Relaxed structures from a DFT study of Ti on Hf's site in HfZrO4 (Cmmm)

They can include metastable forms and reference structures, such as a clean host or a free molecule. Learned potentials proposed many of the starting structures, and made any amorphous part.

A periodic cell (Hf11O48TiZr12, charge +1, atomic moments summing to 0.8 μB), relaxed in DD-RSH-CAM:
72
Lattice="6.855 -6.8707 0 -6.855 -6.8707 0 0 0 -9.7154" pbc="T T T"
O -1.323 -10.302 -9.701
O 1.325 -10.3 -9.702
O -4.886 -6.869 -9.702
O 4.888 -6.868 -9.703
Hf -3.423 -3.437 -9.713
Hf 3.425 -3.437 -9.713
O 0 -12.408 -8.16
O 0.002 -1.288 -8.177
Zr 0.001 -10.145 -8.1
O -3.431 -8.976 -8.105
O 3.432 -8.976 -8.104
O 0.002 -8.138 -8.107
Zr -3.462 -6.867 -8.103
Zr 3.463 -6.867 -8.103
O 0 -5.527 -8.105
O -3.433 -4.759 -8.103
O 3.435 -4.759 -8.103
Zr 0.001 -3.414 -8.106
O -1.324 -10.314 -6.492
O 1.326 -10.318 -6.493
O -2.106 -6.857 -6.481
O 2.108 -6.857 -6.481
O -4.797 -6.825 -6.48
Hf 0.001 -6.82 -6.465
O 4.799 -6.826 -6.481
Hf -3.425 -3.434 -6.475
O -1.329 -3.395 -6.467
O 1.331 -3.394 -6.467
Hf 3.427 -3.434 -6.475
Hf 0.001 -0.129 -6.432
O 0.001 -12.449 -4.866
Zr 0.001 -10.338 -4.86
O -3.418 -8.977 -4.86
O 3.419 -8.977 -4.859
O 0.001 -8.205 -4.869
Zr -3.415 -6.863 -4.854
Zr 3.417 -6.864 -4.854
O -3.417 -4.754 -4.855
O 3.419 -4.754 -4.855
O 0.001 -5.558 -4.842
Zr 0.001 -3.462 -4.848
O 0 -1.339 -4.84
O -4.777 -6.875 -3.251
O 4.779 -6.875 -3.251
Hf 0.001 -13.7 -3.239
O -1.327 -10.352 -3.238
O 1.33 -10.354 -3.237
Hf -3.426 -10.298 -3.235
Hf 3.427 -10.298 -3.235
O -2.107 -6.883 -3.229
Hf 0.001 -6.941 -3.233
O 2.108 -6.883 -3.229
O -1.329 -3.426 -3.235
O 1.332 -3.426 -3.235
Zr 0.001 -10.355 -1.601
O -3.437 -8.977 -1.601
O 3.438 -8.977 -1.602
O 0 -8.213 -1.587
Zr -3.466 -6.868 -1.615
Zr 3.467 -6.868 -1.616
O 0.001 -5.561 -1.633
O -3.439 -4.761 -1.608
O 3.44 -4.761 -1.608
Zr 0.001 -3.491 -1.618
O 0.002 -12.504 -1.545
O 0 -1.32 -1.549
Ti 0.001 -0.152 -0.127
O -2.13 -6.859 -0.001
O 2.131 -6.859 -0.002
Hf 0.001 -6.831 -0.014
O -1.328 -3.464 -0.004
O 1.331 -3.466 -0.004
